Relaxed structures: Co4Ge7Si

A uniaxial stress strained Co4Ge7Si along [100]. Positive strain is tensile. Indices refer to the conventional cell of the ordered crystal (C2). The atoms and the rest of the lattice relaxed, so that the only stress is the imposed one.

Co4Ge7Si (C2), -1.5% uniaxial strain along [100], relaxed in PBE (VASP):
{"group": "C2", "cell": {"a": 10.677, "b": 5.663, "c": 5.662, "beta": 90.11}, "sites": [["Co", "4c", 0.1309, 0.7458, 0.2443], ["Co", "4c", 0.1313, 0.2546, 0.7553], ["Ge", "2a", 0, 0.0012, 0], ["Ge", "2b", 0, 0.4982, 0.5], ["Ge", "2b", 0, 0.9981, 0.5], ["Ge", "4c", 0.2473, 0.4086, 0.0929], ["Ge", "4c", 0.2495, 0.0922, 0.4094], ["Si", "2a", 0, 0.5, 0]]}

Co4Ge7Si (C2), -0.75% uniaxial strain along [100], relaxed in PBE (VASP):
{"group": "C2", "cell": {"a": 10.758, "b": 5.651, "c": 5.65, "beta": 90.1}, "sites": [["Co", "4c", 0.1312, 0.7458, 0.2443], ["Co", "4c", 0.1315, 0.2546, 0.7553], ["Ge", "2a", 0, 0.001, 0], ["Ge", "2b", 0, 0.4985, 0.5], ["Ge", "2b", 0, 0.9985, 0.5], ["Ge", "4c", 0.2474, 0.409, 0.0926], ["Ge", "4c", 0.2495, 0.0917, 0.4098], ["Si", "2a", 0, 0.4998, 0]]}

Co4Ge7Si (C2), +0.75% uniaxial strain along [100], relaxed in PBE (VASP):
{"group": "C2", "cell": {"a": 10.921, "b": 5.629, "c": 5.629, "beta": 90.1}, "sites": [["Co", "4c", 0.1315, 0.7458, 0.2441], ["Co", "4c", 0.1318, 0.2546, 0.7555], ["Ge", "2a", 0, 0.0007, 0], ["Ge", "2b", 0, 0.4991, 0.5], ["Ge", "2b", 0, 0.9991, 0.5], ["Ge", "4c", 0.2475, 0.4097, 0.092], ["Ge", "4c", 0.2495, 0.0907, 0.4107], ["Si", "2a", 0, 0.4996, 0]]}

Co4Ge7Si (C2), +1.5% uniaxial strain along [100], relaxed in PBE (VASP):
{"group": "C2", "cell": {"a": 11.002, "b": 5.619, "c": 5.619, "beta": 90.1}, "sites": [["Co", "4c", 0.1317, 0.7458, 0.244], ["Co", "4c", 0.1319, 0.2547, 0.7556], ["Ge", "2a", 0, 0.0005, 0], ["Ge", "2b", 0, 0.4993, 0.5], ["Ge", "2b", 0, 0.9993, 0.5], ["Ge", "4c", 0.2475, 0.41, 0.0917], ["Ge", "4c", 0.2495, 0.0902, 0.4112], ["Si", "2a", 0, 0.4995, 0]]}

Co4Ge7Si (C2), +1.5% uniaxial strain along [100], other dimensions held, relaxed in PBE (VASP):
{"group": "C2", "cell": {"a": 11.002, "b": 5.639, "c": 5.639, "beta": 90.1}, "sites": [["Co", "4c", 0.1316, 0.7457, 0.2439], ["Co", "4c", 0.1319, 0.2547, 0.7557], ["Ge", "2a", 0, 0.0005, 0], ["Ge", "2b", 0, 0.4992, 0.5], ["Ge", "2b", 0, 0.9993, 0.5], ["Ge", "4c", 0.2475, 0.4101, 0.0917], ["Ge", "4c", 0.2495, 0.0902, 0.4112], ["Si", "2a", 0, 0.4994, 0]]}
